Cubic Sr2CuAsO6 from first principles

Sr2CuAsO6 was derived from Sr2CuSbO6 (Fm-3m) by replacing Sb by As.

VASP relaxed the cell in PBEsol, with PBE PAW potentials (O, Cu, As, Sr_sv), a 520 eV cutoff, Gaussian smearing of 0.1 eV. That geometry also served for SCAN (VASP). A copy was also relaxed with the machine-learned potential SevenNet-0.

Computing times, on virtual CPUs of a shared server
Method | k-points | One run
PBEsol (VASP) | 7×7×7 | 90 s on 1 CPU
SCAN (VASP) | 7×7×7 | 6.2 min on 1 CPU
SevenNet-0 | n/a | under 1 s on 1 CPU
One run is the wall time to compute the 10-atom cell from scratch, at fixed geometry with those k-points, plus any analysis of its bands, orbitals and charges, which differs between methods.

The density of states is a broadened average over interpolated bands, and can be 20% or more from the value at the Fermi level itself.

data_Sr2CuAsO6
_symmetry_space_group_name_H-M 'Fm-3m'
_symmetry_Int_Tables_number 225
_cell_length_a 7.673
_cell_length_b 7.673
_cell_length_c 7.673
_cell_angle_alpha 90
_cell_angle_beta 90
_cell_angle_gamma 90
loop_
_atom_site_label
_atom_site_fract_x
_atom_site_fract_y
_atom_site_fract_z
O1 0 0 0.2577
Cu1 0 0 0
Sr1 0.25 0.25 0.25
As1 0 0 0.5

Property | Method and value
Formation energy (eV/atom) | PBEsol gives −1.854
Volume per atom (Å³) | PBEsol gives 11.30, SevenNet-0 gives 11.77
Bulk modulus (GPa) | SevenNet-0 gives 119
Density of states at E_F (states/eV per atom) | PBEsol gives 0.57, SCAN gives 0.46
Highest phonon at Γ (cm⁻¹) | PBEsol gives 663, SevenNet-0 gives 656

It has no band gap in PBEsol, and the states at the Fermi level are mainly O p and Cu d.

At 0 K, PBEsol finds no imaginary vibration at the zone centre, though SevenNet-0 finds it unstable, with imaginary vibration at the zone centre (down to 80i cm⁻¹).